Relaxed structures: GaBP2

The amount of Si in GaBP2 was varied, by putting it in place of one Ga atom in cells of 40 and 16 atoms. In each cell the atoms and the lattice relaxed.

Si substituting for Ga in GaBP2 (P-4m2), 10% Si, relaxed in r2SCAN (VASP):
{"group": "I-4", "cell": {"a": 11.002, "c": 10.261}, "sites": [["B", "2c", 0, 0.5, 0.25], ["B", "2d", 0, 0.5, 0.75], ["B", "8g", 0.0973, 0.2001, 0.7478], ["B", "8g", 0.1022, 0.1995, 0.2515], ["Ga", "2a", 0, 0, 0], ["Ga", "8g", 0.0987, 0.6999, 0.0001], ["Ga", "8g", 0.1021, 0.6989, 0.5019], ["P", "8g", 0.0489, 0.8522, 0.3598], ["P", "8g", 0.0495, 0.3508, 0.6443], ["P", "8g", 0.0504, 0.8501, 0.8542], ["P", "8g", 0.051, 0.3494, 0.1467], ["P", "8g", 0.2475, 0.7518, 0.1465], ["Si", "2b", 0, 0, 0.5]]}

Si substituting for Ga in GaBP2 (P-4m2), 10% Si, relaxed in PBEsol (VASP):
{"group": "I-4", "cell": {"a": 10.952, "c": 10.241}, "sites": [["B", "2c", 0, 0.5, 0.25], ["B", "2d", 0, 0.5, 0.75], ["B", "8g", 0.0975, 0.1998, 0.7477], ["B", "8g", 0.1019, 0.1995, 0.2516], ["Ga", "2a", 0, 0, 0], ["Ga", "8g", 0.0986, 0.7, 0], ["Ga", "8g", 0.1023, 0.6988, 0.502], ["P", "8g", 0.049, 0.8518, 0.3588], ["P", "8g", 0.0495, 0.3508, 0.6451], ["P", "8g", 0.0504, 0.8502, 0.8533], ["P", "8g", 0.051, 0.3495, 0.1475], ["P", "8g", 0.2472, 0.7518, 0.1473], ["Si", "2b", 0, 0, 0.5]]}

Si substituting for Ga in GaBP2 (P-4m2), 25% Si, relaxed in r2SCAN (VASP):
{"group": "I-4m2", "cell": {"a": 6.937, "c": 10.229}, "sites": [["B", "8g", 0.2469, 0.2469, 0], ["Ga", "2d", 0, 0.5, 0.75], ["Ga", "4e", 0, 0, 0.2476], ["P", "8i", 0, 0.2507, 0.8956], ["P", "8i", 0, 0.2525, 0.3937], ["Si", "2c", 0, 0.5, 0.25]]}

Si substituting for Ga in GaBP2 (P-4m2), 25% Si, relaxed in PBEsol (VASP):
{"group": "I-4m2", "cell": {"a": 6.907, "c": 10.211}, "sites": [["B", "8g", 0.2473, 0.2473, 0], ["Ga", "2d", 0, 0.5, 0.75], ["Ga", "4e", 0, 0, 0.2475], ["P", "8i", 0, 0.2509, 0.8964], ["P", "8i", 0, 0.2517, 0.3948], ["Si", "2c", 0, 0.5, 0.25]]}
